Computed properties of HfNbGe2O8 (I-4)

This crystal was built from HfZrSi2O8 (I-4; itself made from ZrSiO4 by substitution) by replacing Si by Ge, then replacing Zr by Nb.

PBE: plane-wave DFT (GPAW), gave the structure
MACE-MPA-0: machine-learned potential, relaxed for itself

Computing times, on virtual CPUs of a shared server
Method | k-points | One run
PBE (GPAW) | 7×7×7 | 4 min on 8 CPUs
MACE-MPA-0 | n/a | under 1 s on 1 CPU
One run is the wall time to compute the 12-atom cell from scratch, at fixed geometry with those k-points, plus any analysis of its bands, orbitals and charges, which differs between methods.

The density of states is a broadened average over interpolated bands, and can be 20% or more from the value at the Fermi level itself. The orbitals' densities at the program's own Fermi level add up to more than the PBE density of states. Two such values in three are over 10% too low, and some by half.

The crystal is tetragonal (I-4). Its primitive cell in extended XYZ format, in Å:
12
Lattice="3.4762 0 -3.4762 -3.4762 0 -3.4762 0 5.1988 -3.4762" pbc="T T T"
O 1.365 1.695 -3.663
O -1.929 4.317 -6.629
O 1.929 4.317 -7.276
O -1.365 1.695 -3.29
O -0.323 0.882 -5.405
O -0.187 3.504 -8.318
O 0.187 3.504 -5.587
O 0.323 0.882 -1.547
Ge 0 0 0
Ge 1.738 2.599 -5.214
Nb 0 0 -3.476
Hf -1.738 2.599 -5.214

At 0 K, MACE-MPA-0 finds no imaginary vibration in a supercell of 48 atoms.

Method | Formation energy (eV/atom) | Volume per atom (Å³) | Bulk modulus (GPa) | Density of states within 0.4 eV of E_F (states/eV per atom)
PBE | −2.234 | 10.47 | n/a | 0.23
MACE-MPA-0 | −2.482 | 10.42 | 203 | n/a

It has no band gap in PBE, and the states at the Fermi level are mainly Nb d.